Monoclinic BiSbSeTe2 from first principles

This crystal was derived from BiSbSeTe2 (P21/m; itself made from Sb2SeTe2 by substitution) by rearranging the Sb and Bi atoms into a pattern of space group P2/m.

We optimised the atoms and lattice with plane-wave PBE+D3(BJ) in VASP, keeping the symmetry. For comparison we relaxed it with the machine-learned potential MACE-MPA-0+D3(BJ).

Computing times, on virtual CPUs of a shared server
Method | k-points | One run
PBE+D3(BJ) (VASP) | 4×6×3 | 4.4 min on 1 CPU
r2SCAN (VASP) | 4×6×3 | 4.5 min on 4 CPUs
r2SCAN0 (VASP) | 2×4×2 | 9.5 min on 2 CPUs
MACE-MPA-0+D3(BJ) | n/a | under 1 s on 1 CPU
One run is the wall time to compute the 10-atom cell from scratch, at fixed geometry with those k-points, plus any analysis of its bands, orbitals and charges, which differs between methods.

The crystal is monoclinic (P2/m). Its primitive cell in fractional coordinates:
a, b, c = 7.363, 4.242, 10.153 Å; α, β, γ = 90°, 104°, 90°
Se 0.2555 0.75 0.4969
Se 0.7555 0.25 0.4969
Sb 0.6508 0.75 0.6775
Sb 0.8603 0.75 0.3163
Bi 0.3624 0.25 0.3125
Bi 0.1486 0.25 0.6814
Te 0.0343 0.75 0.8617
Te 0.4767 0.75 0.1321
Te 0.5497 0.25 0.8541
Te 0.9613 0.25 0.1397

Bi has 3 Se at 3.04 to 3.06 and 3 Te at 3.05 Å; Sb has 3 Se at 3.02 to 3.04 and 3 Te at 2.99 Å.

Method | Formation energy (eV/atom) | Volume per atom (Å³) | Bulk modulus (GPa)
PBE+D3(BJ) | −0.246 | 30.77 | n/a
MACE-MPA-0+D3(BJ) | −0.272 | 31.11 | 34

It has no band gap in PBE+D3(BJ).

At 0 K, MACE-MPA-0+D3(BJ) finds no imaginary vibration in a supercell of 80 atoms.